Orthorhombic Ba2PbSrO4 from first principles

Ba2PbSrO4 was modelled from Ba3SrO4 (Cmmm) by replacing 33.3% of the Ba by Pb in an ordered pattern.

Structure relaxed by HSE06 in our DFT code. Relaxed separately: r2SCAN (our DFT code) and the machine-learned potential MACE-MPA-0.

Computing times, on virtual CPUs of a shared AMD EPYC server
Method | k-points | One run
HSE06 (our DFT code) | 4×4×7 | 60 s on 2 CPUs
r2SCAN (our DFT code) | 4×4×7 | 42 s on 1 CPU
TASK (VASP) | 4×4×7 | not given
r2SCAN+rVV10 (VASP) | 4×4×7 | not given
MN12-SX (VASP) | 3×3×4 | not given
MACE-MPA-0 | n/a | under 1 s on 1 CPU
One run is the wall time to compute the 8-atom cell from scratch, at fixed geometry with those k-points, plus any analysis of its bands, orbitals and charges, which differs between methods.

A machine-learned potential finds that this structure, once disturbed, distorts and gains at least 27 meV per atom. Spin-orbit coupling is left out of the properties listed below, though the crystal holds Pb.

data_Ba2PbSrO4
_symmetry_space_group_name_H-M 'Cmmm'
_symmetry_Int_Tables_number 65
_cell_length_a 7.606
_cell_length_b 10.693
_cell_length_c 3.8
_cell_angle_alpha 90
_cell_angle_beta 90
_cell_angle_gamma 90
loop_
_atom_site_label
_atom_site_fract_x
_atom_site_fract_y
_atom_site_fract_z
O1 0.2591 0 0.5
O2 0 0.2529 0
Sr1 0 0.5 0
Pb1 0 0 0
Ba1 0.25 0.25 0.5

At 0 K, PBEsol in our DFT code finds it unstable, with imaginary vibration at the zone centre (down to 144i cm⁻¹).

Property | Method and value
Band gap (eV) | HSE06 gives 3.47, r2SCAN gives 2.86
Formation energy (eV/atom) | HSE06 gives −2.151, r2SCAN gives −2.369, MACE-MPA-0 gives −2.271
Volume per atom (Å³) | HSE06 gives 19.32, r2SCAN gives 19.42, MACE-MPA-0 gives 20.02
Bulk modulus (GPa) | HSE06 gives 84, r2SCAN gives 84, MACE-MPA-0 gives 74
Harmonic-mean electron mass (m_e) | HSE06 gives 0.556, r2SCAN gives 0.593
Harmonic-mean hole mass (m_e) | HSE06 gives 0.81